Relaxed structures: GaN

A uniaxial stress strained GaN along [0001]. Positive strain is tensile. The atoms and the rest of the lattice relaxed, so that the only stress is the imposed one.

GaN (P63mc), relaxed in PBE+rVV10L (VASP):
{"group": "P6_3mc", "cell": {"a": 3.208, "c": 5.228}, "sites": [["Ga", "2b", "1/3", "2/3", 0.9992], ["N", "2b", "1/3", "2/3", 0.3758]]}

GaN (P63mc), -1% uniaxial strain along [0001], relaxed in PBE+rVV10L (VASP):
{"group": "P6_3mc", "cell": {"a": 3.214, "c": 5.176}, "sites": [["Ga", "2b", "1/3", "2/3", 0.9982], ["N", "2b", "1/3", "2/3", 0.3768]]}

GaN (P63mc), -1% uniaxial strain along [0001], relaxed in LDA (SIESTA):
{"group": "P6_3mc", "cell": {"a": 3.172, "c": 5.111}, "sites": [["Ga", "2b", "1/3", "2/3", 0.9984], ["N", "2b", "1/3", "2/3", 0.3766]]}

GaN (P63mc), -2% uniaxial strain along [0001], relaxed in PBE+rVV10L (VASP):
{"group": "P6_3mc", "cell": {"a": 3.221, "c": 5.124}, "sites": [["Ga", "2b", "1/3", "2/3", 0.9971], ["N", "2b", "1/3", "2/3", 0.3779]]}

GaN (P63mc), -2% uniaxial strain along [0001], relaxed in LDA (SIESTA):
{"group": "P6_3mc", "cell": {"a": 3.178, "c": 5.06}, "sites": [["Ga", "2b", "1/3", "2/3", 0.9972], ["N", "2b", "1/3", "2/3", 0.3778]]}

GaN (P63mc), -3% uniaxial strain along [0001], relaxed in PBE+rVV10L (VASP):
{"group": "P6_3mc", "cell": {"a": 3.228, "c": 5.072}, "sites": [["Ga", "2b", "1/3", "2/3", 0.9959], ["N", "2b", "1/3", "2/3", 0.3791]]}

GaN (P63mc), -3% uniaxial strain along [0001], relaxed in LDA (SIESTA):
{"group": "P6_3mc", "cell": {"a": 3.186, "c": 5.008}, "sites": [["Ga", "2b", "1/3", "2/3", 0.9959], ["N", "2b", "1/3", "2/3", 0.3791]]}

GaN (P63mc), -3% uniaxial strain along [0001], other dimensions held, relaxed in PBE+rVV10L (VASP):
{"group": "P6_3mc", "cell": {"a": 3.208, "c": 5.072}, "sites": [["Ga", "2b", "1/3", "2/3", 0.9964], ["N", "2b", "1/3", "2/3", 0.3786]]}

GaN (P63mc), -3% uniaxial strain along [0001], other dimensions held, relaxed in LDA (SIESTA):
{"group": "P6_3mc", "cell": {"a": 3.165, "c": 5.008}, "sites": [["Ga", "2b", "1/3", "2/3", 0.9965], ["N", "2b", "1/3", "2/3", 0.3785]]}
